Relaxed structures: CsHgGaF6

In CsHgGaF6, every Ga atom was replaced by Al, Sc or In. Each began in the structure of CsHgGaF6, and the atoms and the lattice relaxed within its symmetry.

CsHgGaF6 (P312), relaxed in PBEsol (Quantum ESPRESSO):
{"group": "P312", "cell": {"a": 5.743, "c": 6.197}, "sites": [["Cs", "1a", 0, 0, 0], ["F", "6l", 0.4052, 0.0507, 0.6778], ["Ga", "1f", "2/3", "1/3", 0.5], ["Hg", "1d", "1/3", "2/3", 0.5]]}

CsHgGaF6 (P312), relaxed in OFR2 (VASP):
{"group": "P312", "cell": {"a": 5.725, "c": 6.123}, "sites": [["Cs", "1a", 0, 0, 0], ["F", "6l", 0.4051, 0.0517, 0.6799], ["Ga", "1f", "2/3", "1/3", 0.5], ["Hg", "1d", "1/3", "2/3", 0.5]]}

CsHgAlF6 (P312), relaxed in PBEsol (Quantum ESPRESSO):
{"group": "P312", "cell": {"a": 5.664, "c": 6.156}, "sites": [["Al", "1f", "2/3", "1/3", 0.5], ["Cs", "1a", 0, 0, 0], ["F", "6l", 0.4114, 0.0618, 0.6717], ["Hg", "1d", "1/3", "2/3", 0.5]]}

CsHgAlF6 (P312), relaxed in OFR2 (VASP):
{"group": "P312", "cell": {"a": 5.649, "c": 6.107}, "sites": [["Al", "1f", "2/3", "1/3", 0.5], ["Cs", "1a", 0, 0, 0], ["F", "6l", 0.4111, 0.0629, 0.6729], ["Hg", "1d", "1/3", "2/3", 0.5]]}

CsHgScF6 (P312), relaxed in PBEsol (Quantum ESPRESSO):
{"group": "P312", "cell": {"a": 5.922, "c": 6.139}, "sites": [["Cs", "1a", 0, 0, 0], ["F", "6l", 0.4049, 0.0357, 0.6868], ["Hg", "1d", "1/3", "2/3", 0.5], ["Sc", "1f", "2/3", "1/3", 0.5]]}

CsHgScF6 (P312), relaxed in OFR2 (VASP):
{"group": "P312", "cell": {"a": 5.921, "c": 6.024}, "sites": [["Cs", "1a", 0, 0, 0], ["F", "6l", 0.4058, 0.0354, 0.6913], ["Hg", "1d", "1/3", "2/3", 0.5], ["Sc", "1f", "2/3", "1/3", 0.5]]}

CsHgInF6 (P312), relaxed in PBEsol (Quantum ESPRESSO):
{"group": "P312", "cell": {"a": 5.956, "c": 6.217}, "sites": [["Cs", "1a", 0, 0, 0], ["F", "6l", 0.3949, 0.0283, 0.6888], ["Hg", "1d", "1/3", "2/3", 0.5], ["In", "1f", "2/3", "1/3", 0.5]]}

CsHgInF6 (P312), relaxed in r2SCAN (VASP):
{"group": "P312", "cell": {"a": 5.986, "c": 6.233}, "sites": [["Cs", "1a", 0, 0, 0], ["F", "6l", 0.3959, 0.0282, 0.6885], ["Hg", "1d", "1/3", "2/3", 0.5], ["In", "1f", "2/3", "1/3", 0.5]]}

CsHgInF6 (P312), relaxed in OFR2 (VASP):
{"group": "P312", "cell": {"a": 5.954, "c": 6.117}, "sites": [["Cs", "1a", 0, 0, 0], ["F", "6l", 0.395, 0.0277, 0.693], ["Hg", "1d", "1/3", "2/3", 0.5], ["In", "1f", "2/3", "1/3", 0.5]]}

CsHgScF6 (P312), held on the lattice of CsHgGaF6, relaxed in HSE06 (VASP):
{"group": "P312", "cell": {"a": 5.782, "c": 6.277}, "sites": [["Cs", "1a", 0, 0, 0], ["F", "6l", 0.397, 0.035, 0.6861], ["Hg", "1d", "1/3", "2/3", 0.5], ["Sc", "1f", "2/3", "1/3", 0.5]]}

CsHgScF6 (P312), held on the lattice of CsHgGaF6, relaxed in PBEsol (Quantum ESPRESSO):
{"group": "P312", "cell": {"a": 5.743, "c": 6.198}, "sites": [["Cs", "1a", 0, 0, 0], ["F", "6l", 0.3974, 0.036, 0.6895], ["Hg", "1d", "1/3", "2/3", 0.5], ["Sc", "1f", "2/3", "1/3", 0.5]]}

CsHgScF6 (P312), held on the lattice of CsHgGaF6, relaxed in r2SCAN (VASP):
{"group": "P312", "cell": {"a": 5.754, "c": 6.239}, "sites": [["Cs", "1a", 0, 0, 0], ["F", "6l", 0.3963, 0.0353, 0.689], ["Hg", "1d", "1/3", "2/3", 0.5], ["Sc", "1f", "2/3", "1/3", 0.5]]}

CsHgScF6 (P312), held on the lattice of CsHgGaF6, relaxed in OFR2 (VASP):
{"group": "P312", "cell": {"a": 5.725, "c": 6.121}, "sites": [["Cs", "1a", 0, 0, 0], ["F", "6l", 0.3977, 0.0357, 0.6933], ["Hg", "1d", "1/3", "2/3", 0.5], ["Sc", "1f", "2/3", "1/3", 0.5]]}
